Relaxed structures: HfS2

Biaxial strain was applied to HfS2 in the (0001) plane. Positive strain is tensile. The atoms and the rest of the lattice relaxed, so that the only stress is the imposed one.

HfS2 (P-3m1), -0.5% biaxial strain in the (0001) plane, relaxed in PBE+D3(BJ) (GPAW):
{"group": "P-3m1", "cell": {"a": 3.587, "c": 5.758}, "sites": [["Hf", "1a", 0, 0, 0], ["S", "2d", "1/3", "2/3", 0.2547]]}

HfS2 (P-3m1), +0.5% biaxial strain in the (0001) plane, relaxed in PBE+D3(BJ) (GPAW):
{"group": "P-3m1", "cell": {"a": 3.623, "c": 5.735}, "sites": [["Hf", "1a", 0, 0, 0], ["S", "2d", "1/3", "2/3", 0.2528]]}

HfS2 (P-3m1), +1% biaxial strain in the (0001) plane, relaxed in PBE+D3(BJ) (GPAW):
{"group": "P-3m1", "cell": {"a": 3.641, "c": 5.723}, "sites": [["Hf", "1a", 0, 0, 0], ["S", "2d", "1/3", "2/3", 0.2519]]}

HfS2 (P-3m1), +1% biaxial strain in the (0001) plane, other dimensions held, relaxed in PBE+D3(BJ) (GPAW):
{"group": "P-3m1", "cell": {"a": 3.641, "c": 5.746}, "sites": [["Hf", "1a", 0, 0, 0], ["S", "2d", "1/3", "2/3", 0.251]]}
